Relaxed structures: Tl5Cl3Br2

Films of Tl5Cl3Br2 with (010) faces were cut to different thicknesses. Each has the bulk's composition, and bare surfaces. Indices refer to the conventional cell of the ordered crystal (C2/m). The in-plane lattice was held at the bulk's, and all atoms relaxed.

Tl5Cl3Br2 (C2/m), relaxed in PBEsol:
{"group": "C2/m", "cell": {"a": 16.17, "b": 4.408, "c": 11.526, "beta": 126.47}, "sites": [["Br", "4i", 0.1512, 0.5, 0.2583], ["Cl", "2d", 0, 0.5, 0.5], ["Cl", "4i", 0.1167, 0, 0.8636], ["Tl", "2a", 0, 0, 0], ["Tl", "4i", 0.0974, 0, 0.416], ["Tl", "4i", 0.2119, 0.5, 0.8009]]}

The (010) surface of Tl5Cl3Br2 (C2/m), 4.4 Å film, relaxed in HSE06:
20
Lattice="13.5889 -0.0571 0 -1.783 11.773 0 0 0 15.2037" pbc="T T F"
Tl 5.903 5.858 6.24
Tl 1.83 4.334 6.256
Tl 9.976 7.382 6.256
Tl 7.877 1.933 6.508
Tl 3.929 9.783 6.508
Cl 4.858 2.955 6.564
Cl 6.948 8.76 6.564
Cl -0.892 5.886 6.699
Br 10.873 0.978 7.627
Br 8.618 4.823 7.577
Br 3.187 6.893 7.577
Br 0.932 10.738 7.627
Cl 6.794 -0.029 8.504
Cl 1.045 2.903 8.64
Cl 10.761 8.813 8.64
Tl 11.615 3.868 8.696
Tl 0.191 7.848 8.696
Tl 4.073 1.524 8.948
Tl 7.733 10.192 8.948
Tl 0 0 8.964

The (010) surface of Tl5Cl3Br2 (C2/m), 4.4 Å film, relaxed in PBEsol:
20
Lattice="13.1457 -0.0012 0 -1.6782 11.4028 0 0 0 15.2037" pbc="T T F"
Tl 5.734 5.701 6.141
Tl 1.834 4.207 6.23
Tl 9.634 7.194 6.23
Tl 7.623 1.866 6.52
Tl 3.844 9.535 6.52
Cl 4.705 2.881 6.606
Cl 6.763 8.521 6.606
Cl -0.839 5.701 6.661
Br 10.557 0.993 7.637
Br 8.323 4.706 7.567
Br 3.145 6.695 7.567
Br 0.911 10.408 7.637
Cl 6.573 -0.001 8.542
Cl 1.029 2.82 8.598
Cl 10.438 8.582 8.598
Tl 11.256 3.833 8.683
Tl 0.211 7.568 8.683
Tl 3.9 1.493 8.974
Tl 7.568 9.908 8.974
Tl 0 0 9.063

The (010) surface of Tl5Cl3Br2 (C2/m), 4.4 Å film, relaxed in r2SCAN:
20
Lattice="13.4185 0.0372 0 -1.6797 11.5878 0 0 0 15.2037" pbc="T T F"
Tl 5.869 5.813 6.134
Tl 1.879 4.282 6.193
Tl 9.86 7.343 6.193
Tl 7.785 1.923 6.491
Tl 3.954 9.702 6.491
Cl 4.814 2.953 6.642
Cl 6.925 8.672 6.642
Cl -0.84 5.794 6.693
Br 10.769 1.038 7.647
Br 8.519 4.812 7.557
Br 3.22 6.813 7.557
Br 0.97 10.587 7.647
Cl 6.709 0.019 8.511
Cl 1.056 2.859 8.562
Cl 10.683 8.766 8.562
Tl 11.503 3.926 8.713
Tl 0.236 7.699 8.713
Tl 3.991 1.53 9.01
Tl 7.748 10.095 9.01
Tl 0 0 9.07

The (010) surface of Tl5Cl3Br2 (C2/m), 6.6 Å film, relaxed in HSE06:
30
Lattice="13.5889 -0.0571 0 -1.783 11.773 0 0 0 17.4074" pbc="T T F"
Tl 0.742 3.49 5.745
Tl 11.064 8.226 5.745
Cl 3.662 3.83 6.274
Cl 8.144 7.886 6.274
Cl -0.892 5.886 6.432
Tl 8.189 1.678 6.484
Tl 3.617 10.038 6.484
Tl 5.903 5.858 6.643
Br 11.101 1.293 6.685
Br 0.705 10.423 6.685
Tl 0 0 8.704
Cl 6.794 -0.029 8.704
Tl 3.722 2.108 8.704
Cl 0.752 3.049 8.704
Br 7.629 3.895 8.704
Tl 11.33 4.003 8.704
Tl 0.476 7.713 8.704
Br 4.177 7.82 8.704
Cl 11.054 8.667 8.704
Tl 8.084 9.608 8.704
Br 11.101 1.293 10.722
Br 0.705 10.423 10.722
Tl 5.903 5.858 10.765
Tl 8.189 1.678 10.923
Tl 3.617 10.038 10.923
Cl -0.892 5.886 10.975
Cl 3.662 3.83 11.133
Cl 8.144 7.886 11.133
Tl 0.742 3.49 11.662
Tl 11.064 8.226 11.662

The (010) surface of Tl5Cl3Br2 (C2/m), 6.6 Å film, relaxed in PBEsol:
30
Lattice="13.1457 -0.0012 0 -1.6782 11.4028 0 0 0 17.4074" pbc="T T F"
Tl 0.707 3.294 5.808
Tl 10.76 8.107 5.808
Cl 3.609 3.621 6.362
Cl -0.839 5.701 6.441
Cl 7.859 7.781 6.362
Tl 7.93 1.649 6.528
Tl 3.537 9.753 6.528
Br 10.828 1.312 6.728
Tl 5.734 5.701 6.744
Br 0.64 10.089 6.728
Tl 0 0 8.704
Cl 6.573 -0.001 8.704
Tl 3.565 1.876 8.704
Cl 0.742 3.012 8.704
Br 7.459 3.813 8.704
Tl 10.969 3.976 8.704
Tl 0.499 7.426 8.704
Br 4.008 7.589 8.704
Cl 10.725 8.39 8.704
Tl 7.903 9.526 8.704
Br 10.828 1.312 10.68
Tl 5.734 5.701 10.663
Br 0.64 10.089 10.68
Tl 7.93 1.649 10.88
Tl 3.537 9.753 10.88
Cl 3.609 3.621 11.045
Cl -0.839 5.701 10.966
Cl 7.859 7.781 11.045
Tl 0.707 3.294 11.6
Tl 10.76 8.107 11.6

The (010) surface of Tl5Cl3Br2 (C2/m), 6.6 Å film, relaxed in r2SCAN:
30
Lattice="13.4185 0.0372 0 -1.6797 11.5878 0 0 0 17.4074" pbc="T T F"
Tl 0.729 3.354 5.774
Tl 11.01 8.271 5.774
Cl 3.639 3.756 6.368
Cl -0.84 5.794 6.421
Cl 8.1 7.869 6.368
Tl 8.075 1.7 6.486
Tl 3.664 9.925 6.486
Br 10.995 1.368 6.708
Tl 5.869 5.813 6.657
Br 0.744 10.257 6.708
Tl 0 0 8.704
Cl 6.709 0.019 8.704
Tl 3.649 1.96 8.704
Cl 0.725 3.057 8.704
Br 7.554 3.89 8.704
Tl 11.173 4.116 8.704
Tl 0.566 7.509 8.704
Br 4.185 7.735 8.704
Cl 11.013 8.568 8.704
Tl 8.09 9.665 8.704
Br 10.995 1.368 10.699
Br 0.744 10.257 10.699
Tl 5.869 5.813 10.75
Tl 8.075 1.7 10.921
Tl 3.664 9.925 10.921
Cl 3.639 3.756 11.039
Cl -0.84 5.794 10.987
Cl 8.1 7.869 11.039
Tl 0.729 3.354 11.634
Tl 11.01 8.271 11.634

The (010) surface of Tl5Cl3Br2 (C2/m), 8.8 Å film, relaxed in HSE06:
40
Lattice="13.5889 -0.0571 0 -1.783 11.773 0 0 0 19.6111" pbc="T T F"
Tl 1.907 4.585 6.236
Tl 5.903 5.858 6.199
Tl 9.899 7.131 6.236
Tl 7.851 2.149 6.318
Cl 4.77 3.01 6.315
Cl 7.036 8.706 6.315
Tl 3.955 9.567 6.318
Cl -0.892 5.886 6.808
Br 10.978 1.284 7.001
Br 0.828 10.432 7.001
Br 8.278 4.858 8.037
Br 3.528 6.858 8.037
Cl 6.794 -0.029 8.12
Tl 3.882 1.251 8.534
Cl 1.07 2.929 8.458
Cl 10.736 8.787 8.458
Tl 7.923 10.465 8.534
Tl 0 0 8.609
Tl 11.648 3.757 8.753
Tl 0.158 7.959 8.753
Tl 7.844 2.044 10.858
Tl 3.962 9.672 10.858
Tl 5.903 5.858 11.002
Tl 2.02 4.607 11.077
Tl 9.785 7.109 11.077
Cl 4.833 2.929 11.153
Cl 6.973 8.787 11.153
Cl -0.892 5.886 11.491
Br 11.214 0.943 11.574
Br 0.592 10.773 11.574
Br 8.514 4.517 12.61
Br 3.292 7.199 12.61
Cl 6.794 -0.029 12.803
Cl 1.133 2.848 13.296
Tl 11.641 3.652 13.293
Tl 0.165 8.064 13.293
Cl 10.673 8.867 13.296
Tl 0 0 13.412
Tl 3.996 1.273 13.375
Tl 7.81 10.443 13.375

The (010) surface of Tl5Cl3Br2 (C2/m), 8.8 Å film, relaxed in PBEsol:
40
Lattice="13.1457 -0.0012 0 -1.6782 11.4028 0 0 0 19.6111" pbc="T T F"
Tl 5.734 5.701 6.299
Tl 7.598 2.153 6.424
Tl 1.908 4.514 6.359
Tl 9.559 6.887 6.359
Tl 3.869 9.249 6.424
Cl 4.593 2.948 6.604
Cl 6.874 8.453 6.604
Cl -0.839 5.701 7.002
Br 10.624 1.35 7.083
Br 0.843 10.051 7.083
Cl 6.573 -0.001 8.151
Br 7.971 4.752 8.211
Br 3.496 6.649 8.211
Cl 1.028 2.842 8.495
Cl 10.44 8.559 8.495
Tl 0 0 8.731
Tl 3.692 1.132 8.714
Tl 7.775 10.27 8.714
Tl 11.246 3.697 8.932
Tl 0.222 7.704 8.932
Tl 7.634 2.002 10.679
Tl 3.834 9.399 10.679
Tl 2.041 4.569 10.897
Tl 5.734 5.701 10.88
Tl 9.426 6.833 10.897
Cl 4.706 2.859 11.116
Cl 6.761 8.543 11.116
Br 10.908 0.947 11.4
Br 0.559 10.454 11.4
Cl -0.839 5.701 11.46
Br 8.255 4.349 12.528
Br 3.212 7.052 12.528
Cl 6.573 -0.001 12.609
Cl 1.141 2.753 13.007
Cl 10.327 8.649 13.007
Tl 11.281 3.547 13.187
Tl 0.186 7.855 13.187
Tl 0 0 13.312
Tl 3.826 1.186 13.252
Tl 7.642 10.215 13.252

The (010) surface of Tl5Cl3Br2 (C2/m), 8.8 Å film, relaxed in r2SCAN:
40
Lattice="13.4185 0.0372 0 -1.6797 11.5878 0 0 0 19.6111" pbc="T T F"
Tl 5.869 5.813 6.203
Tl 7.751 2.198 6.346
Tl 1.935 4.566 6.298
Tl 9.804 7.059 6.298
Tl 3.988 9.427 6.346
Cl 4.703 3.047 6.637
Cl 7.036 8.578 6.637
Cl -0.84 5.794 7.011
Br 10.814 1.415 7.088
Br 0.925 10.21 7.088
Cl 6.709 0.019 8.096
Br 8.155 4.858 8.13
Br 3.584 6.767 8.13
Cl 1.058 2.875 8.457
Cl 10.68 8.75 8.457
Tl 3.788 1.171 8.733
Tl 7.951 10.454 8.733
Tl 0 0 8.76
Tl 11.496 3.79 8.946
Tl 0.243 7.835 8.946
Tl 7.792 2.06 10.666
Tl 3.947 9.565 10.666
Tl 2.081 4.641 10.878
Tl 5.869 5.813 10.851
Tl 9.657 6.984 10.878
Cl 4.811 2.937 11.155
Cl 6.928 8.688 11.155
Br 11.133 0.992 11.481
Cl -0.84 5.794 11.515
Br 0.606 10.633 11.481
Br 8.474 4.434 12.523
Br 3.265 7.191 12.523
Cl 6.709 0.019 12.6
Cl 1.166 2.766 12.974
Cl 10.573 8.859 12.974
Tl 3.935 1.246 13.313
Tl 11.537 3.652 13.265
Tl 0.202 7.973 13.265
Tl 7.804 10.379 13.313
Tl 0 0 13.408
